Relaxed structures: TaWMo4P6

One point defect at a time was put into TaWMo4P6: P-on-Mo antisite (site 3 of 4); Mo vacancy (site 4 of 4). The perfect cell has 36 atoms. Its lattice was held, and the atoms relaxed.

TaWMo4P6 (P1), relaxed in r2SCAN+D3(BJ):
36
Lattice="2.7971 1.6149 6.3919 -5.5941 -3.2298 6.3919 8.3912 -4.8446 0" pbc="T T T"
Ta 5.594 -3.23 0
W 0 0 0.002
Mo 2.797 -4.845 3.198
Mo 0 -3.23 3.197
Mo 5.594 -3.23 3.197
Mo 2.797 -1.615 3.193
Mo 0 0 3.198
P 4.654 -4.83 4.783
P 1.856 -3.245 4.783
P 7.45 -3.245 4.783
P -0.915 -1.616 4.783
P 4.679 -1.616 4.783
P 1.857 0.015 4.783
Mo 2.797 -4.844 6.39
W 0 -3.229 6.394
W 5.594 -3.229 6.394
Ta -2.797 -1.615 6.392
Ta 2.797 -1.615 6.392
Mo 0 0.001 6.39
P 1.882 -6.458 8.001
P -0.942 -4.831 8.001
P 4.652 -4.831 8.001
P -3.737 -3.246 8.001
P 1.858 -3.246 8.001
P 7.452 -3.246 8.001
P -0.915 -1.614 8.001
P 4.679 -1.614 8.001
P 1.855 0.014 8.001
Mo 2.797 -4.844 9.585
Mo 0 -3.23 9.59
Mo -2.797 -1.615 9.589
Mo 0 0 9.585
P 4.679 -4.846 11.175
P 1.857 -3.215 11.175
P -0.941 -1.63 11.175
Mo 0 -3.229 12.782

A neutral P-on-Mo antisite (site 3 of 4) in TaWMo4P6 (P1), 36-atom cell, relaxed in r2SCAN:
36
Lattice="2.8134 1.6243 6.4105 -5.6267 -3.2486 6.4105 8.4401 -4.8729 0" pbc="T T T"
Mo 8.477 -4.847 3.194
Mo 5.628 -3.211 3.18
Mo 2.815 -1.627 3.189
P 5.613 -6.477 3.745
P 4.641 -4.791 4.803
P 1.87 -3.254 4.795
P 7.491 -3.254 4.762
P -0.853 -1.636 4.793
P 4.694 -1.626 4.791
P 1.881 0.009 4.798
Mo 2.792 -4.876 6.398
Mo 8.443 -4.863 6.425
W -0.01 -3.272 6.398
W 5.643 -3.226 6.396
Ta -2.804 -1.64 6.429
Ta 2.822 -1.616 6.407
P 1.881 -6.504 8.014
P -0.963 -4.868 8.007
P 4.681 -4.852 8.008
P -3.756 -3.292 8
P 1.864 -3.258 8.015
P 7.508 -3.287 8.005
P -0.888 -1.608 8.005
P 4.723 -1.608 8.001
P 1.841 0.021 8.006
Mo 5.585 -6.516 9.587
Mo 2.815 -4.874 9.592
Mo 0.001 -3.29 9.591
Mo 5.592 -3.232 9.591
Mo 2.853 -1.645 9.589
P 4.703 -4.876 11.169
P 1.873 -3.234 11.163
P -0.989 -1.696 11.196
Ta 2.802 -4.867 12.798
Mo 0.012 -3.255 12.795
W -2.815 -1.627 12.813

A neutral P-on-Mo antisite (site 3 of 4) in TaWMo4P6 (P1), 36-atom cell, relaxed in PBEsol:
36
Lattice="2.7886 1.61 6.3998 -5.5773 -3.22 6.3999 8.3659 -4.83 0" pbc="T T T"
Mo 8.403 -4.805 3.184
Mo 5.578 -3.186 3.175
Mo 2.79 -1.611 3.187
P 5.562 -6.42 3.67
P 4.6 -4.75 4.794
P 1.855 -3.225 4.788
P 7.428 -3.229 4.753
P -0.845 -1.618 4.777
P 4.652 -1.613 4.784
P 1.863 0.009 4.786
Mo 2.767 -4.833 6.39
Mo 8.368 -4.821 6.409
W -0.01 -3.235 6.392
W 5.597 -3.2 6.39
Ta -2.775 -1.622 6.401
Ta 2.792 -1.598 6.401
W 2.782 1.603 6.394
P 1.865 -6.445 8.003
P -0.955 -4.825 7.995
P 4.64 -4.811 7.993
P -3.72 -3.26 7.983
P 7.454 -3.276 8.015
P 1.848 -3.231 8.005
P -0.876 -1.575 8.01
P 4.681 -1.593 7.99
P 1.803 0.018 8.016
Mo 5.539 -6.457 9.565
Mo 2.791 -4.831 9.579
Mo 0 -3.258 9.578
Mo 5.544 -3.205 9.577
Mo 2.826 -1.628 9.572
P 1.858 -3.207 11.148
P 4.662 -4.834 11.154
P -0.979 -1.68 11.176
Ta 2.777 -4.831 12.781
Mo 0.012 -3.227 12.776

A neutral P-on-Mo antisite (site 3 of 4) in TaWMo4P6 (P1), 36-atom cell, relaxed in r2SCAN+D3(BJ):
36
Lattice="2.7971 1.6149 6.3919 -5.5941 -3.2298 6.3919 8.3912 -4.8446 0" pbc="T T T"
Mo 8.428 -4.819 3.184
Mo 5.596 -3.194 3.171
Mo 2.799 -1.617 3.181
P 5.58 -6.439 3.719
P 7.449 -3.236 4.748
P 4.615 -4.764 4.787
P 1.86 -3.235 4.782
P -0.85 -1.625 4.775
P 4.666 -1.618 4.777
P 1.87 0.009 4.784
Mo 2.776 -4.848 6.379
Mo 8.393 -4.835 6.406
W -0.011 -3.25 6.38
W 5.612 -3.209 6.378
Ta -2.786 -1.629 6.406
Ta 2.804 -1.605 6.39
W 2.794 1.612 6.384
P 1.87 -6.466 7.991
P -0.957 -4.84 7.983
P 4.654 -4.825 7.983
P -3.733 -3.272 7.975
P 7.469 -3.274 7.989
P 1.853 -3.239 7.992
P -0.882 -1.592 7.988
P 4.696 -1.598 7.978
P 1.824 0.02 7.99
Mo 5.553 -6.477 9.558
Mo 2.799 -4.846 9.565
Mo 0.001 -3.27 9.564
Mo 5.56 -3.214 9.563
Mo 2.835 -1.635 9.561
P 4.676 -4.847 11.138
P 1.863 -3.216 11.131
P -0.982 -1.684 11.161
Ta 2.786 -4.841 12.762
Mo 0.012 -3.236 12.758

A neutral Mo vacancy (site 4 of 4) in TaWMo4P6 (P1), 36-atom cell, relaxed in r2SCAN:
35
Lattice="2.8134 1.6243 6.4105 -5.6267 -3.2486 6.4105 8.4401 -4.8729 0" pbc="T T T"
Mo 5.616 -6.484 3.199
Mo 8.437 -4.867 3.206
Mo 5.62 -3.266 3.208
Mo 0.015 -3.249 3.22
Mo 2.807 -1.636 3.193
P 4.664 -4.862 4.802
P 1.881 -3.279 4.8
P 7.491 -3.246 4.782
P -0.933 -1.631 4.778
P 4.745 -1.581 4.788
P 1.885 0.014 4.789
W 2.82 -8.108 6.419
Ta -0.016 -6.474 6.41
Ta 5.622 -6.489 6.41
Mo 2.815 -4.863 6.421
Mo 8.425 -4.871 6.402
W 0.002 -3.263 6.445
W 5.618 -3.245 6.398
Ta 2.828 -1.647 6.411
P 1.877 -6.487 8.036
P -0.915 -4.814 8.04
P 4.691 -4.846 8.018
P -3.747 -3.255 8.044
P 1.815 -3.272 8.032
P 7.482 -3.265 8.015
P -0.892 -1.659 8.014
P 4.714 -1.643 8.023
P 1.861 -0.003 8.033
Mo 5.62 -6.48 9.621
Mo 2.83 -4.876 9.61
Mo 5.63 -3.254 9.618
P 4.712 -4.864 11.218
P 1.809 -3.236 11.192
P -0.932 -1.686 11.217
Mo 0.011 -3.258 12.788

A neutral Mo vacancy (site 4 of 4) in TaWMo4P6 (P1), 36-atom cell, relaxed in PBEsol:
35
Lattice="2.7886 1.61 6.3998 -5.5773 -3.22 6.3999 8.3659 -4.83 0" pbc="T T T"
Mo 5.566 -6.429 3.194
Mo 8.363 -4.824 3.201
Mo 0.013 -3.222 3.209
Mo 5.57 -3.237 3.203
Mo 2.785 -1.621 3.194
P 4.622 -4.822 4.795
P 1.863 -3.25 4.79
P 7.428 -3.218 4.775
P -0.924 -1.617 4.768
P 4.709 -1.55 4.765
P 1.867 0.013 4.783
W 2.8 -8.039 6.407
Ta -0.02 -6.41 6.399
Ta 5.576 -6.439 6.399
Mo 2.787 -4.817 6.411
Mo 8.351 -4.833 6.393
W -0.002 -3.237 6.425
W 5.567 -3.211 6.386
Ta 2.805 -1.634 6.4
P 1.86 -6.43 8.022
P -0.899 -4.76 8.046
P 4.65 -4.805 8.003
P -3.711 -3.229 8.032
P 1.783 -3.242 8.034
P 7.418 -3.236 8
P -0.878 -1.658 8.018
P 4.673 -1.624 8.012
P 1.843 -0.003 8.018
Mo 5.571 -6.423 9.604
Mo 2.805 -4.832 9.595
Mo 5.581 -3.226 9.601
P 4.668 -4.819 11.2
P 1.776 -3.21 11.154
P -0.913 -1.685 11.181
Mo 0.015 -3.226 12.775

A neutral Mo vacancy (site 4 of 4) in TaWMo4P6 (P1), 36-atom cell, relaxed in r2SCAN+D3(BJ):
35
Lattice="2.7971 1.6149 6.3919 -5.5941 -3.2298 6.3919 8.3912 -4.8446 0" pbc="T T T"
Mo 5.584 -6.448 3.19
Mo 8.388 -4.839 3.197
Mo 0.014 -3.23 3.209
Mo 5.588 -3.246 3.199
Mo 2.792 -1.625 3.185
P 4.637 -4.835 4.789
P 1.87 -3.259 4.786
P 7.449 -3.227 4.769
P -0.927 -1.622 4.764
P 4.72 -1.565 4.769
P 1.874 0.014 4.776
W 2.805 -8.062 6.4
Ta 5.591 -6.454 6.392
Ta -0.018 -6.433 6.391
Mo 2.798 -4.834 6.403
Mo 8.377 -4.844 6.385
W 0 -3.245 6.424
W 5.585 -3.224 6.379
Ta 2.812 -1.638 6.392
P 1.866 -6.45 8.012
P -0.906 -4.781 8.025
P 4.665 -4.818 7.994
P 1.798 -3.253 8.014
P -3.725 -3.237 8.021
P 7.439 -3.246 7.991
P -0.884 -1.655 7.997
P 4.687 -1.632 8
P 1.849 -0.003 8.009
Mo 5.588 -6.443 9.593
Mo 2.812 -4.848 9.582
Mo 5.597 -3.235 9.589
P 4.684 -4.835 11.185
P 1.791 -3.218 11.151
P -0.923 -1.682 11.178
Mo 0.012 -3.238 12.752
